Relaxed structures: V3Se

A uniaxial stress strained V3Se along [001]. Positive strain is tensile. The atoms and the rest of the lattice relaxed, so that the only stress is the imposed one.

V3Se (I-42m), unstable to distortion according to a learned potential, relaxed in HSE06:
{"group": "I-42m", "cell": {"a": 9.513, "c": 4.702}, "sites": [["Se", "8g", 0, 0.287, 0.5], ["V", "8f", 0, 0.3527, 0], ["V", "8i", 0.0858, 0.0858, 0.7702], ["V", "8i", 0.2034, 0.2034, 0.2211]]}

V3Se (I-42m), unstable to distortion according to a learned potential, relaxed in HISS:
{"group": "I-42m", "cell": {"a": 9.446, "c": 4.699}, "sites": [["Se", "8g", 0, 0.2868, 0.5], ["V", "8f", 0, 0.3529, 0], ["V", "8i", 0.0844, 0.0844, 0.7699], ["V", "8i", 0.2053, 0.2053, 0.219]]}

V3Se (I-42m), +1.5% uniaxial strain along [001], relaxed in r2SCAN:
{"group": "I-42m", "cell": {"a": 9.546, "c": 4.808}, "sites": [["Se", "8g", 0, 0.2877, 0.5], ["V", "8f", 0, 0.3511, 0], ["V", "8i", 0.0859, 0.0859, 0.7703], ["V", "8i", 0.2033, 0.2033, 0.2257]]}

V3Se (I-42m), +1.5% uniaxial strain along [001], relaxed in PBEsol:
{"group": "I-42m", "cell": {"a": 9.484, "c": 4.768}, "sites": [["Se", "8g", 0, 0.2876, 0.5], ["V", "8f", 0, 0.3525, 0], ["V", "8i", 0.0864, 0.0864, 0.7704], ["V", "8i", 0.2032, 0.2032, 0.2306]]}

V3Se (I-42m), +1.5% uniaxial strain along [001], relaxed in HSE06:
{"group": "I-42m", "cell": {"a": 9.456, "c": 4.775}, "sites": [["Se", "8g", 0, 0.2881, 0.5], ["V", "8f", 0, 0.351, 0], ["V", "8i", 0.0844, 0.0844, 0.7677], ["V", "8i", 0.2046, 0.2046, 0.2206]]}

V3Se (I-42m), +1.5% uniaxial strain along [001], relaxed in HISS:
{"group": "I-42m", "cell": {"a": 9.378, "c": 4.764}, "sites": [["Se", "8g", 0, 0.2862, 0.5], ["V", "8f", 0, 0.3531, 0], ["V", "8i", 0.0826, 0.0826, 0.7658], ["V", "8i", 0.2155, 0.2155, 0.225]]}

V3Se (I-42m), +3% uniaxial strain along [001], relaxed in r2SCAN:
{"group": "I-42m", "cell": {"a": 9.499, "c": 4.879}, "sites": [["Se", "8g", 0, 0.2883, 0.5], ["V", "8f", 0, 0.3494, 0], ["V", "8i", 0.0854, 0.0854, 0.7699], ["V", "8i", 0.2038, 0.2038, 0.225]]}

V3Se (I-42m), +3% uniaxial strain along [001], relaxed in PBEsol:
{"group": "I-42m", "cell": {"a": 9.438, "c": 4.839}, "sites": [["Se", "8g", 0, 0.2881, 0.5], ["V", "8f", 0, 0.3512, 0], ["V", "8i", 0.086, 0.086, 0.7704], ["V", "8i", 0.2036, 0.2036, 0.231]]}

V3Se (I-42m), +3% uniaxial strain along [001], relaxed in HSE06:
{"group": "I-42m", "cell": {"a": 9.411, "c": 4.845}, "sites": [["Se", "8g", 0, 0.2884, 0.5], ["V", "8f", 0, 0.3497, 0], ["V", "8i", 0.084, 0.084, 0.7676], ["V", "8i", 0.2054, 0.2054, 0.2207]]}

V3Se (I-42m), +3% uniaxial strain along [001], relaxed in HISS:
{"group": "I-42m", "cell": {"a": 9.342, "c": 4.834}, "sites": [["Se", "8g", 0, 0.2864, 0.5], ["V", "8f", 0, 0.3515, 0], ["V", "8i", 0.0828, 0.0828, 0.7664], ["V", "8i", 0.2156, 0.2156, 0.2239]]}

V3Se (I-42m), +4.5% uniaxial strain along [001], relaxed in r2SCAN:
{"group": "I-42m", "cell": {"a": 9.455, "c": 4.95}, "sites": [["Se", "8g", 0, 0.2887, 0.5], ["V", "8f", 0, 0.3479, 0], ["V", "8i", 0.0852, 0.0852, 0.7702], ["V", "8i", 0.2044, 0.2044, 0.2247]]}

V3Se (I-42m), +4.5% uniaxial strain along [001], relaxed in PBEsol:
{"group": "I-42m", "cell": {"a": 9.393, "c": 4.909}, "sites": [["Se", "8g", 0, 0.2884, 0.5], ["V", "8f", 0, 0.3501, 0], ["V", "8i", 0.0857, 0.0857, 0.7711], ["V", "8i", 0.2042, 0.2042, 0.2316]]}

V3Se (I-42m), +4.5% uniaxial strain along [001], relaxed in HSE06:
{"group": "I-42m", "cell": {"a": 9.366, "c": 4.916}, "sites": [["Se", "8g", 0, 0.2885, 0.5], ["V", "8f", 0, 0.3483, 0], ["V", "8i", 0.0837, 0.0837, 0.768], ["V", "8i", 0.2069, 0.2069, 0.2208]]}

V3Se (I-42m), +4.5% uniaxial strain along [001], relaxed in HISS:
{"group": "I-42m", "cell": {"a": 9.307, "c": 4.905}, "sites": [["Se", "8g", 0, 0.2866, 0.5], ["V", "8f", 0, 0.3498, 0], ["V", "8i", 0.083, 0.083, 0.7671], ["V", "8i", 0.2151, 0.2151, 0.223]]}

V3Se (I-42m), +4.5% uniaxial strain along [001], other dimensions held, relaxed in r2SCAN:
{"group": "I-42m", "cell": {"a": 9.596, "c": 4.95}, "sites": [["Se", "8g", 0, 0.2888, 0.5], ["V", "8f", 0, 0.3479, 0], ["V", "8i", 0.0855, 0.0855, 0.7701], ["V", "8i", 0.2021, 0.2021, 0.2247]]}

V3Se (I-42m), +4.5% uniaxial strain along [001], other dimensions held, relaxed in PBEsol:
{"group": "I-42m", "cell": {"a": 9.533, "c": 4.909}, "sites": [["Se", "8g", 0, 0.2884, 0.5], ["V", "8f", 0, 0.3503, 0], ["V", "8i", 0.0861, 0.0861, 0.7708], ["V", "8i", 0.2022, 0.2022, 0.2319]]}

V3Se (I-42m), +4.5% uniaxial strain along [001], other dimensions held, relaxed in HSE06:
{"group": "I-42m", "cell": {"a": 9.511, "c": 4.916}, "sites": [["Se", "8g", 0, 0.2889, 0.5], ["V", "8f", 0, 0.3482, 0], ["V", "8i", 0.0838, 0.0838, 0.7676], ["V", "8i", 0.2032, 0.2032, 0.2196]]}

V3Se (I-42m), +4.5% uniaxial strain along [001], other dimensions held, relaxed in HISS:
{"group": "I-42m", "cell": {"a": 9.454, "c": 4.905}, "sites": [["Se", "8g", 0, 0.2863, 0.5], ["V", "8f", 0, 0.3514, 0], ["V", "8i", 0.0824, 0.0824, 0.7665], ["V", "8i", 0.2157, 0.2157, 0.2237]]}
